Relaxed structures: NbRh

In NbRh, one Nb atom in 12 (site 1 of 2) was replaced by Ti or Hf. All runs used one cell of 24 atoms, in which the atoms and the lattice relaxed.

NbRh (P2/m), relaxed in HSE06:
{"group": "P2/m", "cell": {"a": 4.862, "b": 2.813, "c": 7.02, "beta": 104.91}, "sites": [["Nb", "1a", 0, 0, 0], ["Nb", "2m", 0.2571, 0, 0.6608], ["Rh", "1e", 0.5, 0.5, 0], ["Rh", "2n", 0.2552, 0.5, 0.3295]]}

Ti substituting for Nb (site 1 of 2) in NbRh (P2/m), 1 in 12, relaxed in r2SCAN (doubtful: the cells may differ in a second way, such as a distortion that only some of them made, so their differences needn't come from the stated change):
{"group": "C2/m", "cell": {"a": 9.488, "b": 11.559, "c": 7.374, "beta": 111.33}, "sites": [["Nb", "2b", 0, 0.5, 0], ["Nb", "4g", 0, 0.2677, 0], ["Nb", "4i", 0.1935, 0.5, 0.6348], ["Nb", "4i", 0.2022, 0, 0.684], ["Nb", "8j", 0.1942, 0.2309, 0.6555], ["Rh", "8j", 0.0373, 0.3728, 0.3316], ["Rh", "8j", 0.0483, 0.1239, 0.3118], ["Rh", "8j", 0.2395, 0.1255, 0.0263], ["Ti", "2a", 0, 0, 0]]}

Ti substituting for Nb (site 1 of 2) in NbRh (P2/m), 1 in 12, relaxed in PBEsol:
{"group": "C2/m", "cell": {"a": 9.561, "b": 11.372, "c": 7.363, "beta": 113.12}, "sites": [["Nb", "2b", 0, 0.5, 0], ["Nb", "4g", 0, 0.2595, 0], ["Nb", "4i", 0.1982, 0.5, 0.6442], ["Nb", "4i", 0.2078, 0, 0.6781], ["Nb", "8j", 0.2004, 0.2373, 0.6592], ["Rh", "8j", 0.0359, 0.3736, 0.3318], ["Rh", "8j", 0.0422, 0.1231, 0.3209], ["Rh", "8j", 0.2446, 0.1248, 0.0148], ["Ti", "2a", 0, 0, 0]]}

Hf substituting for Nb (site 1 of 2) in NbRh (P2/m), 1 in 12, relaxed in r2SCAN (doubtful: the cells may differ in a second way, such as a distortion that only some of them made, so their differences needn't come from the stated change):
{"group": "C2/m", "cell": {"a": 9.597, "b": 11.553, "c": 7.4, "beta": 111.75}, "sites": [["Hf", "2a", 0, 0, 0], ["Nb", "2b", 0, 0.5, 0], ["Nb", "4g", 0, 0.2674, 0], ["Nb", "4i", 0.1922, 0.5, 0.6338], ["Nb", "4i", 0.2067, 0, 0.6855], ["Nb", "8j", 0.1979, 0.233, 0.6587], ["Rh", "8j", 0.0366, 0.3731, 0.3326], ["Rh", "8j", 0.0474, 0.1253, 0.3253], ["Rh", "8j", 0.2452, 0.1269, 0.0229]]}

Hf substituting for Nb (site 1 of 2) in NbRh (P2/m), 1 in 12, relaxed in PBEsol:
{"group": "C2/m", "cell": {"a": 9.61, "b": 11.396, "c": 7.4, "beta": 113.11}, "sites": [["Hf", "2a", 0, 0, 0], ["Nb", "2b", 0, 0.5, 0], ["Nb", "4g", 0, 0.2628, 0], ["Nb", "4i", 0.1952, 0.5, 0.6405], ["Nb", "4i", 0.2081, 0, 0.6802], ["Nb", "8j", 0.2026, 0.2383, 0.6614], ["Rh", "8j", 0.0364, 0.3737, 0.3332], ["Rh", "8j", 0.0436, 0.125, 0.3296], ["Rh", "8j", 0.2482, 0.1262, 0.0142]]}

Hf substituting for Nb (site 1 of 2) in NbRh (P2/m), 1 in 12, relaxed in HSE06 (doubtful: the cells may differ in a second way, such as a distortion that only some of them made, so their differences needn't come from the stated change):
{"group": "C2/m", "cell": {"a": 9.513, "b": 11.544, "c": 7.34, "beta": 110.72}, "sites": [["Hf", "2a", 0, 0, 0], ["Nb", "2b", 0, 0.5, 0], ["Nb", "4g", 0, 0.2707, 0], ["Nb", "4i", 0.1899, 0.5, 0.6299], ["Nb", "4i", 0.2048, 0, 0.6874], ["Nb", "8j", 0.1954, 0.23, 0.6571], ["Rh", "8j", 0.0372, 0.3726, 0.3325], ["Rh", "8j", 0.0505, 0.1262, 0.3233], ["Rh", "8j", 0.2432, 0.1278, 0.0285]]}
